Crystal record: Zr4NbPd3 (P4/mmm)

The starting structure is a calculated one from the Alexandria database (agm005999011).

Structure relaxed by r2SCAN in our DFT code. Also run on that structure: the hybrid HSE06 (our DFT code). Relaxed separately: PBEsol (our DFT code) and the machine-learned potential PET-MAD-S 1.6.

Computing times, on virtual CPUs of a shared AMD EPYC server
Method | k-points | One run
r2SCAN (our DFT code) | 11×11×3 | 46 s on 1 CPU
r2SCAN (VASP) | 11×11×3 | not given
PBEsol (our DFT code) | 11×11×3 | 35 s on 1 CPU
r2SCAN+D3(BJ) (our DFT code) | 11×11×3 | 33 s on 1 CPU
HSE06 (our DFT code) | 10×10×3 | 41 s on 8 CPUs
HSEsol (our DFT code) | 10×10×3 | 54 s on 8 CPUs
PET-MAD-S 1.6 | n/a | under 1 s on 1 CPU
One run is the wall time to compute the 8-atom cell from scratch, at fixed geometry with those k-points, plus any analysis of its bands, orbitals and charges, which differs between methods.

HSE06 tends to make a metal's bands too wide and its moments too large, so a GGA is often nearer to measurement. The density of states is a broadened average over interpolated bands, and can be 20% or more from the value at the Fermi level itself.

The crystal is tetragonal (P4/mmm). Its primitive cell in extended XYZ format, in Å:
8
Lattice="3.4427 0 0 0 3.4427 0 0 0 12.7781" pbc="T T T"
Zr 0 0 1.642
Zr 0 0 11.136
Zr 0 0 4.849
Zr 0 0 7.929
Nb 1.721 1.721 0
Pd 1.721 1.721 6.389
Pd 1.721 1.721 3.341
Pd 1.721 1.721 9.437

Property | Method and value
Formation energy (eV/atom) | r2SCAN gives −0.443, PBEsol gives −0.453, PET-MAD-S 1.6 gives −0.453
Volume per atom (Å³) | r2SCAN gives 18.93, PBEsol gives 18.37, PET-MAD-S 1.6 gives 19.08
Bulk modulus (GPa) | PBEsol gives 146, PET-MAD-S 1.6 gives 112
Density of states at E_F (states/eV per atom) | r2SCAN gives 1.08, HSE06 gives 0.81, PBEsol gives 1.12
Highest phonon at Γ (cm⁻¹) | PBEsol gives 217, PET-MAD-S 1.6 gives 207

It has no band gap in r2SCAN. It has none in HSE06 or HSEsol either.

At 0 K, PBEsol finds no imaginary vibration at the zone centre, though PET-MAD-S 1.6 finds it unstable, with imaginary vibration in a supercell of 32 atoms (down to 65i cm⁻¹).